Sr3CaSe4 (Pm-3m)

This crystal was modelled from SrTe (Fm-3m) by replacing Te by Se, then replacing 25% of the Sr by Ca in an ordered pattern.

How was it computed?
VASP relaxed the cell in PBEsol, with PBE PAW potentials (Ca_sv, Se, Sr_sv), a 450 eV cutoff, Gaussian smearing of 0.02 eV. That geometry also served for G0W0@PBE (VASP), r2SCAN+D3(BJ) (GPAW) and the hybrid HSE06@PBE (GPAW).

Computing times, on virtual CPUs of a shared Intel Xeon server
Method | k-points | One run
PBEsol (VASP) | 4×4×4 | not given
r2SCAN+D3(BJ) (GPAW) | 4×4×4 | 5.8 min on 4 CPUs
HSE06@PBE (GPAW) | 2×2×2 | 49 s on 2 CPUs
G0W0@PBE (VASP) | 2×2×2 | not given
One run is the wall time to compute the 8-atom cell from scratch, at fixed geometry with those k-points, plus any analysis of its bands, orbitals and charges, which differs between methods.

The G0W0@PBE gap is rough, as its k-mesh is coarse.

Where are the atoms?
The crystal is cubic (Pm-3m). Its primitive cell in fractional coordinates:
a, b, c = 6.132, 6.132, 6.132 Å; α, β, γ = 90°, 90°, 90°
Ca 0 0 0
Sr 0 0.5 0.5
Sr 0.5 0 0.5
Sr 0.5 0.5 0
Se 0.5 0.5 0.5
Se 0.5 0 0
Se 0 0.5 0
Se 0 0 0.5

Sr has 6 Se at 3.07 Å; Ca has 6 Se at 3.07 Å.

What does the calculation predict?
Property | Method and value
Band gap (eV) | PBEsol gives 1.99, G0W0@PBE gives 3.44, r2SCAN+D3(BJ) gives 2.58, HSE06@PBE gives 3.08
Volume per atom (Å³) | PBEsol gives 28.82
Mean static permittivity | PBEsol gives 12.8
Bulk modulus (GPa) | PBEsol gives 47
Harmonic-mean electron mass (m_e) | PBEsol gives 0.372
Harmonic-mean hole mass (m_e) | PBEsol gives 0.39
Mean electronic permittivity | PBEsol gives 5.53
Shear modulus (GPa) | PBEsol gives 30
Debye temperature from elasticity (K) | PBEsol gives 280

In PBEsol the gap is direct in this ordered cell; the valence edge is mainly Se p; the conduction edge is mainly Sr d and Ca d.

What is known of its stability?
At 0 K, PBEsol finds no imaginary vibration at the zone centre. Its PBEsol energy of mixing from SrSe and CaSe in the Fm-3m structure is +18 meV/atom.